Relaxed structures: CrO2

A uniaxial stress strained CrO2 along [001]. Positive strain is tensile. The atoms and the rest of the lattice relaxed, so that the only stress is the imposed one.

CrO2 (P42/mnm), +0.5% uniaxial strain along [001], spin-polarized, relaxed in PBEsol (Quantum ESPRESSO):
{"group": "P4_2/mnm", "cell": {"a": 4.389, "c": 2.904}, "sites": [["Cr", "2b", 0, 0, 0.5], ["O", "4f", 0.1965, 0.1965, 0]]}

CrO2 (P42/mnm), +1% uniaxial strain along [001], spin-polarized, relaxed in PBEsol (Quantum ESPRESSO):
{"group": "P4_2/mnm", "cell": {"a": 4.382, "c": 2.919}, "sites": [["Cr", "2b", 0, 0, 0.5], ["O", "4f", 0.1963, 0.1963, 0]]}

CrO2 (P42/mnm), +1.5% uniaxial strain along [001], spin-polarized, relaxed in PBEsol (Quantum ESPRESSO):
{"group": "P4_2/mnm", "cell": {"a": 4.375, "c": 2.933}, "sites": [["Cr", "2b", 0, 0, 0.5], ["O", "4f", 0.1961, 0.1961, 0]]}

CrO2 (P42/mnm), +1.5% uniaxial strain along [001], other dimensions held, spin-polarized, relaxed in PBEsol (Quantum ESPRESSO):
{"group": "P4_2/mnm", "cell": {"a": 4.397, "c": 2.933}, "sites": [["Cr", "2b", 0, 0, 0.5], ["O", "4f", 0.196, 0.196, 0]]}
